Relaxed structures: Hf2SnSe6

In a sheet of Hf2SnSe6, one Sn atom in 4 was replaced by V or Pb. All runs used one cell of 36 atoms, in which the atoms and the in-plane lattice relaxed.

V substituting for Sn in a sheet of Hf2SnSe6, 1 in 4, spin-polarized, relaxed in HSE06:
36
Lattice="-13.0556 0 0 6.5278 -11.3064 0 0 0 16.1915" pbc="T T F"
Se -1.118 -9.414 6.529
Se -4.368 -7.566 6.518
Se 2.184 -7.567 6.529
Se -7.594 -5.675 6.529
Se -1.066 -5.632 6.529
Se -4.344 -3.739 6.529
Se 2.159 -3.74 6.518
Se -7.645 -1.893 6.529
Se -4.319 0 6.518
Se 5.501 -9.529 6.58
Se -1.026 -1.778 6.58
Se -11.003 0 6.58
Hf -3.31 -9.449 8.096
Hf 3.31 -9.449 8.096
Hf -6.528 -7.591 8.096
Hf 0 -7.538 8.096
Sn -3.264 -5.653 8.096
Sn 3.264 -5.653 8.096
Hf -6.528 -3.769 8.096
Hf 0 -3.716 8.096
Hf -9.838 -1.858 8.096
Hf -3.218 -1.858 8.096
Sn -6.528 0 8.096
V 0 0 8.096
Se -5.501 -9.529 9.612
Se 1.026 -1.778 9.612
Se -2.053 0 9.612
Se 1.118 -9.414 9.663
Se -2.184 -7.567 9.663
Se 4.368 -7.566 9.673
Se -5.462 -5.675 9.663
Se 1.066 -5.632 9.663
Se -8.711 -3.739 9.663
Se -2.159 -3.74 9.673
Se -5.41 -1.893 9.663
Se -8.737 0 9.673

V substituting for Sn in a sheet of Hf2SnSe6, 1 in 4, spin-polarized, relaxed in PBEsol:
36
Lattice="-12.855 0 0 6.4275 -11.1328 0 0 0 16.1915" pbc="T T F"
Se -1.124 -9.245 6.507
Se -4.314 -7.472 6.491
Se 2.141 -7.484 6.507
Se -7.444 -5.596 6.507
Se -1.017 -5.537 6.507
Se 2.114 -3.661 6.491
Se -4.287 -3.649 6.507
Se -7.551 -1.888 6.507
Se -4.227 0 6.491
Se 5.418 -9.384 6.557
Se -1.01 -1.749 6.557
Se -10.835 0 6.557
Hf -3.277 -9.314 8.096
Hf 3.277 -9.314 8.096
Hf -6.428 -7.495 8.096
Hf 0 -7.422 8.096
Sn -3.214 -5.566 8.096
Sn 3.214 -5.566 8.096
Hf -6.428 -3.711 8.096
Hf 0 -3.637 8.096
Hf -9.705 -1.819 8.096
Hf -3.15 -1.819 8.096
Sn -6.428 0 8.096
V 0 0 8.096
Se -5.418 -9.384 9.635
Se 1.01 -1.749 9.635
Se -2.02 0 9.635
Se 1.124 -9.245 9.684
Se -2.141 -7.484 9.684
Se 4.314 -7.472 9.7
Se -5.411 -5.596 9.684
Se 1.017 -5.537 9.684
Se -2.114 -3.661 9.7
Se -8.568 -3.649 9.684
Se -5.304 -1.888 9.684
Se -8.628 0 9.7

V substituting for Sn in a sheet of Hf2SnSe6, 1 in 4, spin-polarized, relaxed in r2SCAN:
36
Lattice="-13.0747 0 0 6.5374 -11.323 0 0 0 16.1915" pbc="T T F"
Se -1.124 -9.42 6.53
Se -4.38 -7.586 6.518
Se 2.183 -7.586 6.53
Se -7.597 -5.683 6.53
Se -1.059 -5.64 6.53
Se -4.355 -3.737 6.53
Se 2.158 -3.737 6.518
Se -7.661 -1.903 6.53
Se -4.315 0 6.518
Se 5.504 -9.533 6.58
Se -1.033 -1.79 6.58
Se -11.008 0 6.58
Hf -3.318 -9.464 8.096
Hf 3.318 -9.464 8.096
Hf -6.537 -7.606 8.096
Hf 0 -7.549 8.096
Sn -3.269 -5.662 8.096
Sn 3.269 -5.662 8.096
Hf -6.537 -3.774 8.096
Hf 0 -3.717 8.096
Hf -9.856 -1.859 8.096
Hf -3.219 -1.859 8.096
Sn -6.537 0 8.096
V 0 0 8.096
Se -5.504 -9.533 9.611
Se 1.033 -1.79 9.611
Se -2.067 0 9.611
Se 1.124 -9.42 9.662
Se -2.183 -7.586 9.662
Se 4.38 -7.586 9.674
Se -5.478 -5.683 9.662
Se 1.059 -5.64 9.662
Se -8.72 -3.737 9.662
Se -2.158 -3.737 9.674
Se -5.414 -1.903 9.662
Se -8.759 0 9.674

Pb substituting for Sn in a sheet of Hf2SnSe6, 1 in 4, relaxed in HSE06:
36
Lattice="-13.1914 0 0 6.5957 -11.4241 0 0 0 16.1915" pbc="T T F"
Se -1.095 -9.504 6.533
Se 5.445 -9.431 6.503
Se -4.407 -7.632 6.532
Se 2.182 -7.62 6.533
Se -7.683 -5.7 6.533
Se -1.088 -5.724 6.533
Se -4.413 -3.804 6.533
Se 2.189 -3.792 6.532
Se -1.151 -1.993 6.503
Se -7.69 -1.92 6.533
Se -10.89 0 6.503
Se -4.378 0 6.532
Hf -3.285 -9.513 8.096
Hf 3.285 -9.513 8.096
Hf -6.596 -7.601 8.096
Hf 0 -7.616 8.096
Sn -3.298 -5.712 8.096
Sn 3.298 -5.712 8.096
Hf -6.596 -3.808 8.096
Hf 0 -3.823 8.096
Hf -9.881 -1.911 8.096
Hf -3.311 -1.911 8.096
Sn -6.596 0 8.096
Pb 0 0 8.096
Se 1.095 -9.504 9.659
Se -5.445 -9.431 9.688
Se -2.182 -7.62 9.659
Se 4.407 -7.632 9.659
Se -5.508 -5.7 9.659
Se 1.088 -5.724 9.659
Se -8.778 -3.804 9.659
Se -2.189 -3.792 9.659
Se 1.151 -1.993 9.688
Se -5.501 -1.92 9.659
Se -8.813 0 9.659
Se -2.302 0 9.688

Pb substituting for Sn in a sheet of Hf2SnSe6, 1 in 4, relaxed in PBEsol:
36
Lattice="-13.0255 0 0 6.5128 -11.2804 0 0 0 16.1915" pbc="T T F"
Se -1.074 -9.356 6.508
Se 5.316 -9.208 6.476
Se -4.365 -7.56 6.501
Se 2.127 -7.533 6.508
Se -1.053 -5.672 6.508
Se -7.566 -5.609 6.508
Se -4.385 -3.748 6.508
Se 2.148 -3.72 6.501
Se -1.197 -2.073 6.476
Se -7.587 -1.924 6.508
Se -10.632 0 6.476
Se -4.295 0 6.501
Hf -3.252 -9.398 8.096
Hf 3.252 -9.398 8.096
Hf -6.513 -7.515 8.096
Hf 0 -7.52 8.096
Sn -3.256 -5.64 8.096
Sn 3.256 -5.64 8.096
Hf -6.513 -3.76 8.096
Hf 0 -3.766 8.096
Hf -9.764 -1.883 8.096
Hf -3.261 -1.883 8.096
Sn -6.513 0 8.096
Pb 0 0 8.096
Se 1.074 -9.356 9.683
Se -5.316 -9.208 9.716
Se 4.365 -7.56 9.69
Se -2.127 -7.533 9.683
Se 1.053 -5.672 9.683
Se -5.46 -5.609 9.683
Se -8.64 -3.748 9.683
Se -2.148 -3.72 9.69
Se 1.197 -2.073 9.716
Se -5.438 -1.924 9.683
Se -8.73 0 9.69
Se -2.393 0 9.716

Pb substituting for Sn in a sheet of Hf2SnSe6, 1 in 4, relaxed in r2SCAN:
36
Lattice="-13.2188 0 0 6.6094 -11.4478 0 0 0 16.1915" pbc="T T F"
Se -1.099 -9.516 6.534
Se 5.447 -9.434 6.502
Se -4.42 -7.655 6.534
Se 2.181 -7.642 6.534
Se -7.691 -5.71 6.534
Se -1.082 -5.738 6.534
Se -4.428 -3.806 6.534
Se 2.19 -3.793 6.534
Se -1.163 -2.014 6.502
Se -7.709 -1.932 6.534
Se -10.894 0 6.502
Se -4.379 0 6.534
Hf -3.292 -9.532 8.096
Hf 3.292 -9.532 8.096
Hf -6.609 -7.617 8.096
Hf 0 -7.632 8.096
Sn -3.305 -5.724 8.096
Sn 3.305 -5.724 8.096
Hf -6.609 -3.816 8.096
Hf 0 -3.831 8.096
Hf -9.901 -1.915 8.096
Hf -3.318 -1.915 8.096
Sn -6.609 0 8.096
Pb 0 0 8.096
Se 1.099 -9.516 9.658
Se -5.447 -9.434 9.689
Se 4.42 -7.655 9.658
Se -2.181 -7.642 9.658
Se -5.527 -5.71 9.658
Se 1.082 -5.738 9.658
Se -8.791 -3.806 9.658
Se -2.19 -3.793 9.658
Se 1.163 -2.014 9.689
Se -5.51 -1.932 9.658
Se -8.839 0 9.658
Se -2.325 0 9.689
